Relaxed structures: ScHfTaO6

A uniaxial stress strained ScHfTaO6 along [100]. Positive strain is tensile. The atoms and the rest of the lattice relaxed, so that the only stress is the imposed one.

ScHfTaO6 (P42nm), +1.5% uniaxial strain along [100], relaxed in r2SCAN:
{"group": "Pnn2", "cell": {"a": 4.744, "b": 4.861, "c": 9.464}, "sites": [["Hf", "2a", 0, 0, 0.6673], ["O", "4c", 0.1943, 0.1863, 0.4928], ["O", "4c", 0.1967, 0.1898, 0.1753], ["O", "4c", 0.2076, 0.2019, 0.8302], ["Sc", "2a", 0, 0, 0.0001], ["Ta", "2a", 0, 0, 0.3329]]}

ScHfTaO6 (P42nm), +1.5% uniaxial strain along [100], relaxed in PBEsol:
{"group": "Pnn2", "cell": {"a": 4.735, "b": 4.852, "c": 9.429}, "sites": [["Hf", "2a", 0, 0, 0.6673], ["O", "4c", 0.1952, 0.1866, 0.4929], ["O", "4c", 0.197, 0.1896, 0.1749], ["O", "4c", 0.2074, 0.2014, 0.8305], ["Sc", "2a", 0, 0, 0.0002], ["Ta", "2a", 0, 0, 0.3329]]}

ScHfTaO6 (P42nm), +3% uniaxial strain along [100], relaxed in r2SCAN:
{"group": "Pnn2", "cell": {"a": 4.7, "b": 4.933, "c": 9.445}, "sites": [["Hf", "2a", 0, 0, 0.6674], ["O", "4c", 0.1979, 0.1826, 0.4928], ["O", "4c", 0.2, 0.1869, 0.1753], ["O", "4c", 0.2104, 0.1999, 0.8302], ["Sc", "2a", 0, 0, 0.0001], ["Ta", "2a", 0, 0, 0.3328]]}

ScHfTaO6 (P42nm), +3% uniaxial strain along [100], relaxed in PBEsol:
{"group": "Pnn2", "cell": {"a": 4.689, "b": 4.924, "c": 9.411}, "sites": [["Hf", "2a", 0, 0, 0.6674], ["O", "4c", 0.1989, 0.1829, 0.4929], ["O", "4c", 0.2003, 0.1867, 0.1748], ["O", "4c", 0.2101, 0.1993, 0.8305], ["Sc", "2a", 0, 0, 0.0002], ["Ta", "2a", 0, 0, 0.3329]]}

ScHfTaO6 (P42nm), +4.5% uniaxial strain along [100], relaxed in r2SCAN:
{"group": "Pnn2", "cell": {"a": 4.656, "b": 5.004, "c": 9.426}, "sites": [["Hf", "2a", 0, 0, 0.6676], ["O", "4c", 0.2011, 0.1795, 0.4928], ["O", "4c", 0.2028, 0.1845, 0.1753], ["O", "4c", 0.2127, 0.1982, 0.8302], ["Sc", "2a", 0, 0, 0.0001], ["Ta", "2a", 0, 0, 0.3328]]}

ScHfTaO6 (P42nm), +4.5% uniaxial strain along [100], relaxed in PBEsol:
{"group": "Pnn2", "cell": {"a": 4.645, "b": 4.996, "c": 9.392}, "sites": [["Hf", "2a", 0, 0, 0.6675], ["O", "4c", 0.2023, 0.1796, 0.4929], ["O", "4c", 0.2032, 0.1843, 0.1748], ["O", "4c", 0.2125, 0.1976, 0.8305], ["Sc", "2a", 0, 0, 0.0002], ["Ta", "2a", 0, 0, 0.3328]]}

ScHfTaO6 (P42nm), +4.5% uniaxial strain along [100], other dimensions held, relaxed in r2SCAN:
{"group": "Pnn2", "cell": {"a": 4.789, "b": 5.004, "c": 9.481}, "sites": [["Hf", "2a", 0, 0, 0.668], ["O", "4c", 0.1936, 0.183, 0.4925], ["O", "4c", 0.197, 0.1886, 0.176], ["O", "4c", 0.2083, 0.2022, 0.8295], ["Sc", "2a", 0, 0, 0.0001], ["Ta", "2a", 0, 0, 0.3327]]}

ScHfTaO6 (P42nm), +4.5% uniaxial strain along [100], other dimensions held, relaxed in PBEsol:
{"group": "Pnn2", "cell": {"a": 4.781, "b": 4.996, "c": 9.446}, "sites": [["Hf", "2a", 0, 0, 0.668], ["O", "4c", 0.1943, 0.1834, 0.4926], ["O", "4c", 0.1972, 0.1886, 0.1756], ["O", "4c", 0.2079, 0.2018, 0.8298], ["Sc", "2a", 0, 0, 0.0002], ["Ta", "2a", 0, 0, 0.3327]]}
